TaTi5C3 (R3)

TaTi5C3 was derived from TaNb5C3 (R3; itself made from Nb2C by substitution) by replacing Nb by Ti.

Method
Our DFT code relaxed the cell in r2SCAN, with our DFT code's soft PAW datasets, plane waves to 500 eV, Gaussian smearing of 0.1 eV. That geometry also served for the hybrid HSE06 (our DFT code). A copy was also relaxed with PBEsol (our DFT code) and the machine-learned potential PET-MAD-S 1.6.

Computing times, on virtual CPUs of a shared AMD EPYC server
Method | k-points | One run
r2SCAN (our DFT code) | 7×7×7 | 77 s on 1 CPU
PBEsol (our DFT code) | 7×7×7 | 35 s on 1 CPU
MS0 (VASP) | 7×7×7 | not given
rSCAN (Quantum ESPRESSO) | 7×7×7 | not given
HSE06 (our DFT code) | 7×7×7 | 73 s on 6 CPUs
PET-MAD-S 1.6 | n/a | under 1 s on 1 CPU
One run is the wall time to compute the 9-atom cell from scratch, at fixed geometry with those k-points, plus any analysis of its bands, orbitals and charges, which differs between methods.

The formation energy's elemental references include diamond-cubic C. HSE06 tends to make a metal's bands too wide and its moments too large, so a GGA is often nearer to measurement. The density of states is a broadened average over interpolated bands, and can be 20% or more from the value at the Fermi level itself.

Structure
The crystal is trigonal (R3). Its primitive cell in extended XYZ format, in Å:
9
Lattice="2.6557 1.5333 4.9015 -2.6557 1.5333 4.9015 0 -3.0665 4.9015" pbc="T T T"
C -0.882 1.529 4.895
C 1.765 -0.001 4.895
C -0.883 -1.528 4.895
Ti 0.881 -1.506 8.625
Ti 0 0 10.982
Ti 0.863 1.516 8.625
Ti 0 0 1.164
Ti -1.745 -0.011 8.625
Ta 0 0 6.111

Stability
At 0 K, PBEsol finds an imaginary vibration in a supercell of 72 atoms, which may only come from too few k-points.

Properties
Property | r2SCAN | HSE06 | PBEsol | PET-MAD-S 1.6
Formation energy (eV/atom) | −0.739 | n/a | −0.662 | −0.801
Volume per atom (Å³) | 13.31 | n/a | 12.96 | 13.31
Bulk modulus (GPa) | n/a | n/a | n/a | 157
Density of states at E_F (states/eV per atom) | 0.89 | 0.66 | 0.94 | n/a
Highest phonon at Γ (cm⁻¹) | n/a | n/a | 680 | 700

It has no band gap in r2SCAN, and the states at the Fermi level are mainly Ti d. It has none in HSE06 either.